ZnPbS2 (Pmmn)

This crystal was derived from MgPbS2 (Pmmn; itself made from PbS by substitution) by replacing Mg by Zn.

How was it computed?
VASP relaxed the cell in PBEsol, with PBE PAW potentials (S, Zn, Pb_d), a 450 eV cutoff, Gaussian smearing of 0.02 eV. That geometry also served for the hybrid HSE06@PBE (GPAW).

Computing times, on virtual CPUs of a shared server
Method | k-points | One run
PBEsol (VASP) | 6×4×3 | not given
GLLB-SC (GPAW) | 6×4×3 | 71 s on 2 CPUs
HSE06@PBE (GPAW) | 4×3×2 | 3.2 min on 2 CPUs
One run is the wall time to compute the 8-atom cell from scratch, at fixed geometry with those k-points, plus any analysis of its bands, orbitals and charges, which differs between methods.

A machine-learned potential finds that this structure, once disturbed, distorts and gains at least 125 meV per atom. The HSE06@PBE k-mesh misses a band edge, which was reached by a step of 0.59 eV along the PBEsol bands. Spin-orbit coupling is left out of the properties listed below, though the crystal holds Pb. The formation energy's elemental references include the S8 molecule.

Where are the atoms?
The crystal is orthorhombic (Pmmn). Its primitive cell in JSON:
{"lattice_angstrom": [[3.7127, 0.0, 0.0], [0.0, 5.7055, 0.0], [0.0, 0.0, 7.8518]], "species": ["Zn", "Zn", "S", "S", "S", "S", "Pb", "Pb"], "fractional": [[0.0, 0.0, 0.6151], [0.5, 0.5, 0.3849], [0.0, 0.5, 0.1795], [0.5, 0.0, 0.4043], [0.0, 0.5, 0.5957], [0.5, 0.0, 0.8205], [0.5, 0.5, 0.8643], [0.0, 0.0, 0.1357]]}

What is known of its stability?
At 0 K, PBEsol finds it unstable, with imaginary vibration at the zone centre (down to 144i cm⁻¹).

What does the calculation predict?
Band gap (eV): PBEsol gives 0.31, HSE06@PBE gives 0.98
Formation energy (eV/atom): PBEsol gives −0.486
Volume per atom (Å³): PBEsol gives 20.79
Harmonic-mean electron mass (m_e): PBEsol gives 0.277

In PBEsol the gap is indirect; the valence edge is mainly S p; the conduction edge is mainly Pb p and Zn s. The machine-learned potential PET-MAD-S 1.6 disagrees on the formation energy, giving −0.645 eV/atom. Local-orbital LDA in the program SIESTA disagrees on the formation energy, giving −0.625 eV/atom.